Tetragonal LuFeNS from first principles

LuFeNS was derived from LuFeNO (P4/mmm) by replacing O by S.

Method
Structure relaxed by r2SCAN in our DFT code. Also run on that structure: PBEsol+SOC (VASP). Relaxed separately: PBEsol (our DFT code).

Computing times, on virtual CPUs of a shared AMD EPYC server
Method | k-points | One run
r2SCAN (our DFT code) | 11×11×8 | 53 s on 1 CPU
r2SCAN (VASP) | 11×11×8 | not given
PBEsol (our DFT code) | 11×11×8 | 33 s on 1 CPU
PBEsol+SOC (VASP) | 11×11×8 | not given
rSCAN (VASP) | 11×11×8 | not given
OFR2 (VASP) | 11×11×8 | not given
PBEsol+DMFT (w2dynamics) | 18×18×12 | not given
One run is the wall time to compute the 4-atom cell from scratch, at fixed geometry with those k-points, plus any analysis of its bands, orbitals and charges, which differs between methods. DMFT's k-points and times are for primitive cells, which can have fewer atoms, and one run covers its bands and all the iterations of its loop.

A machine-learned potential finds that this structure, once disturbed, distorts and gains at least 129 meV per atom. r2SCAN tends to overstate a metal's moments. The formation energy's elemental references include the S8 molecule. Bulk LuFeNS was computed with parallel spins. At its relaxed geometry under PBEsol, the lower of two antiparallel starts ends about 30 meV per magnetic atom lower, so the moment, gap and stability given are not the ground state's. That test may not hold for r2SCAN, which finds much larger moments. A review of the runs doubts the band gap from r2SCAN (our DFT code) and rSCAN (VASP), as the run may have ended in a false, metastable or unconverged electronic or spin state.

Structure
{"space_group": "P4/mmm (No. 123)", "abc_angstrom": [3.352, 3.352, 5.245], "angles": [90, 90, 90], "sites": [["N", "1c", 0.5, 0.5, 0], ["S", "1b", 0, 0, 0.5], ["Fe", "1d", 0.5, 0.5, 0.5], ["Lu", "1a", 0, 0, 0]]}

Stability
At 0 K, PBEsol finds it unstable in this magnetic order.

Properties
Property | Method and value
Formation energy (eV/atom) | r2SCAN gives −0.978, PBEsol gives −0.827
Spin moment per atom (μB) | r2SCAN gives 0.98, PBEsol gives 0.78, PBEsol+SOC gives 0.82
Volume per atom (Å³) | r2SCAN gives 14.74, PBEsol gives 13.91
Bulk modulus (GPa) | r2SCAN gives 125, PBEsol gives 131

It has no band gap in r2SCAN, and the states at the Fermi level are mainly Fe d. The hybrid HSEsol in our DFT code has no result, as its electronic state failed the program's own checks. The hybrid HSE06 in our DFT code has no result, as its electronic state failed the program's own checks. Dynamical mean-field theory (PBEsol+DMFT in w2dynamics; U = 7.2 eV and J = 0.82 eV on Fe d; a static U of 6 eV on N p and 3 eV on S p; no 4f states) describes the paramagnet at 600 K. Such results depend on U and J, and a gap is typically 0.6 eV off. The paramagnet is an insulator, whose states are 63% Fe d just below the gap and 68% just above. It has a gap of about 0.9 eV and unscreened d moments of up to 3.7 μB.